BaSr3Co4F16 (Cm)

The starting structure is that of Ba3SrMg4F16 (Cm), with Mg replaced by Co, Ba replaced by Sr, and Sr replaced by Ba.

VASP relaxed the atoms and the lattice in PBE+U, with PBE PAW potentials (F, Co, Sr_sv, Ba_sv_GW), a 520 eV cutoff, Gaussian smearing of 0.05 eV, U = 3.32 eV on Co d and 6×6×6 k-points along the computed cell's own vectors. r2SCAN was run once at that geometry, with no U, from the same starting spins. The spins are collinear and spin–orbit coupling is left out, so no moment has an orbital part. An atom's moment is the part within a sphere round it, so the atoms' moments needn't add up to the cell's. In a test, such moments on V to Ni lay typically 0.2 to 0.4 μB from measured ordered moments. In a test, a search of spin orders like the one below ended with antiparallel spins for three in four known antiferromagnets, and with parallel ones for seven in eight ferromagnets.

Computing times, on virtual CPUs of a shared server
Method | k-points | Work | Runs | Total CPU time
PBE+U (VASP) | 6×6×6 | 1 cell of 24 atoms, relaxed | 6 | 58 h
r2SCAN (VASP) | 6×6×6 | 1 cell of 24 atoms, fixed geometry | 1 | 14 h
A total includes any relaxation, mostly from another method's geometry, and further runs for band edges, spin states, other properties or references, whose cells and meshes can differ.

The PBE+U formation energy is against the pure elements, each relaxed by the same method but with no U on Co. It includes the fitted corrections of Wang et al. (2021) that the Materials Project uses: −0.462 eV for each F and −1.638 eV for each Co. In a test on known compounds, such values lay typically 0.05 eV per atom from measured enthalpies, and over 0.18 in one case of ten. It doesn't show whether the crystal is stable against other compounds.

Property | Method and value
Net spin moment of the 24-atom cell | PBE+U gives 12.00 μB, r2SCAN gives 12.00 μB
Formation energy | PBE+U gives −3.277 eV/atom
Volume | PBE+U gives 14.70 Å³ per atom

In PBE+U the state given has parallel spins, and a gap at the computed k-points. Its spins started with sizes of 4 μB on Co. The crystal was first relaxed from a start with parallel spins, and two other patterns of signs were then tried at that geometry. The first state is the one given. The nearest other had antiparallel spins that don't cancel, with a net moment of 6.00 μB for this cell, and lay 210 meV per atom of Co above it. An order that wasn't tried may lie lower. The relaxation kept the symmetry of the atoms and their starting spins. Any distortions of under 0.02 Å were then averaged out.

The crystal is monoclinic, Cm (No. 8), with a = 18.628 Å, b = 4.081 Å, c = 11.664 Å, β = 127.3°. These and the sites are of the conventional cell, and the computed one has 24 atoms.

Element | Site | Position | Spin moment in PBE+U (μB) | Spin moment in r2SCAN (μB)
F | 2a | 0.1589, 0, 0.5962 | 0.03 | 0.04
F | 2a | 0.1603, 0, 0.1133 | 0.03 | 0.04
F | 2a | 0.8376, 0, 0.5415 | 0.03 | 0.04
F | 2a | 0.8408, 0, 0.0414 | 0.03 | 0.03
F | 2a | 0.0345, 0, 0.2996 | 0.05 | 0.06
F | 2a | 0.0342, 0, 0.7914 | 0.05 | 0.06
F | 2a | 0.9656, 0, 0.9793 | 0.05 | 0.06
F | 2a | 0.9620, 0, 0.4758 | 0.05 | 0.06
F | 2a | 0.5833, 0, 0.1955 | 0.05 | 0.06
F | 2a | 0.5807, 0, 0.6750 | 0.05 | 0.06
F | 2a | 0.4178, 0, 0.7777 | 0.05 | 0.06
F | 2a | 0.4082, 0, 0.2665 | 0.05 | 0.06
F | 2a | 0.2046, 0, 0.3944 | 0.03 | 0.03
F | 2a | 0.2043, 0, 0.8786 | 0.03 | 0.03
F | 2a | 0.7980, 0, 0.7446 | 0.03 | 0.04
F | 2a | 0.7970, 0, 0.2476 | 0.03 | 0.04
Co | 2a | 0.0851, 0, 0.1842 | 2.80 | 2.77
Co | 2a | 0.0853, 0, 0.6708 | 2.80 | 2.78
Co | 2a | 0.9144, 0, 0.7606 | 2.80 | 2.77
Co | 2a | 0.9134, 0, 0.2608 | 2.80 | 2.77
Sr | 2a | 0.3444, 0, 0.4126 | 0.00 | 0.00
Sr | 2a | 0.3498, 0, 0.9190 | 0.00 | 0.00
Sr | 2a | 0.6643, 0, 0.4787 | 0.00 | 0.00
Ba | 2a | 0.6557, 0, 0.9698 | 0.00 | 0.00